Relaxed structures: VSn2PtS8

In VSn2PtS8, the spins of the V atoms were started parallel, alternating in sign from one plane of V to the next, or absent. The atoms, the lattice and the sizes of the moments relaxed in each state.

VSn2PtS8 (P-3m1), spins ferromagnetic, unstable to distortion according to a learned potential, relaxed in r2SCAN+rVV10 (VASP):
{"group": "P-3m1", "cell": {"a": 3.557, "c": 22.697}, "sites": [["Pt", "1b", 0, 0, 0.5], ["S", "2d", "1/3", "2/3", 0.0571], ["S", "2d", "1/3", "2/3", 0.3165], ["S", "2d", "1/3", "2/3", 0.554], ["S", "2d", "1/3", "2/3", 0.8157], ["Sn", "2c", 0, 0, 0.2503], ["V", "1a", 0, 0, 0]]}

VSn2PtS8 (P-3m1), spins ferromagnetic, unstable to distortion according to a learned potential, relaxed in rev-vdW-DF2 (VASP):
{"group": "P-3m1", "cell": {"a": 3.571, "c": 22.31}, "sites": [["Pt", "1b", 0, 0, 0.5], ["S", "2d", "1/3", "2/3", 0.058], ["S", "2d", "1/3", "2/3", 0.3193], ["S", "2d", "1/3", "2/3", 0.5551], ["S", "2d", "1/3", "2/3", 0.8173], ["Sn", "2c", 0, 0, 0.251], ["V", "1a", 0, 0, 0]]}

VSn2PtS8 (P-3m1), spins alternating (0001) planes, relaxed in r2SCAN+rVV10 (VASP):
{"group": "P-3m1", "cell": {"a": 3.556, "c": 22.713}, "sites": [["Pt", "1b", 0, 0, 0.5], ["S", "2d", "1/3", "2/3", 0.1843], ["S", "2d", "1/3", "2/3", 0.446], ["S", "2d", "1/3", "2/3", 0.6836], ["S", "2d", "1/3", "2/3", 0.9429], ["Sn", "2c", 0, 0, 0.2503], ["V", "1a", 0, 0, 0]]}

VSn2PtS8 (P-3m1), spins alternating (0001) planes, relaxed in rev-vdW-DF2 (VASP):
{"group": "P-3m1", "cell": {"a": 3.572, "c": 22.33}, "sites": [["Pt", "1b", 0, 0, 0.5], ["S", "2d", "1/3", "2/3", 0.0579], ["S", "2d", "1/3", "2/3", 0.3191], ["S", "2d", "1/3", "2/3", 0.5551], ["S", "2d", "1/3", "2/3", 0.8173], ["Sn", "2c", 0, 0, 0.2508], ["V", "1a", 0, 0, 0]]}

VSn2PtS8 (started in P-3m1), spins alternating (10-10) planes, relaxed in r2SCAN+rVV10 (VASP):
{"group": "C2/m", "cell": {"a": 6.178, "b": 3.549, "c": 22.761, "beta": 90.12}, "sites": [["Pt", "2c", 0, 0, 0.5], ["S", "4i", 0.1618, 0.5, 0.0569], ["S", "4i", 0.1636, 0.5, 0.3168], ["S", "4i", 0.1676, 0.5, 0.5538], ["S", "4i", 0.1712, 0.5, 0.815], ["Sn", "4i", 0.0038, 0, 0.7492], ["V", "2a", 0, 0, 0]]}

VSn2PtS8 (started in P-3m1), spins alternating (10-10) planes, relaxed in rev-vdW-DF2 (VASP):
{"group": "C2/m", "cell": {"a": 6.2, "b": 3.559, "c": 22.369, "beta": 90.02}, "sites": [["Pt", "2c", 0, 0, 0.5], ["S", "4i", 0.1634, 0.5, 0.3191], ["S", "4i", 0.1635, 0.5, 0.058], ["S", "4i", 0.1674, 0.5, 0.555], ["S", "4i", 0.1707, 0.5, 0.8172], ["Sn", "4i", 0.0037, 0, 0.7491], ["V", "2a", 0, 0, 0]]}

VSn2PtS8 (P-3m1), no spin, relaxed in r2SCAN+rVV10 (VASP):
{"group": "P-3m1", "cell": {"a": 3.539, "c": 22.922}, "sites": [["Pt", "1b", 0, 0, 0.5], ["S", "2d", "1/3", "2/3", 0.0571], ["S", "2d", "1/3", "2/3", 0.3164], ["S", "2d", "1/3", "2/3", 0.5539], ["S", "2d", "1/3", "2/3", 0.8151], ["Sn", "2c", 0, 0, 0.2506], ["V", "1a", 0, 0, 0]]}

VSn2PtS8 (P-3m1), no spin, relaxed in rev-vdW-DF2 (VASP):
{"group": "P-3m1", "cell": {"a": 3.556, "c": 22.477}, "sites": [["Pt", "1b", 0, 0, 0.5], ["S", "2d", "1/3", "2/3", 0.0583], ["S", "2d", "1/3", "2/3", 0.3188], ["S", "2d", "1/3", "2/3", 0.5551], ["S", "2d", "1/3", "2/3", 0.8172], ["Sn", "2c", 0, 0, 0.2508], ["V", "1a", 0, 0, 0]]}
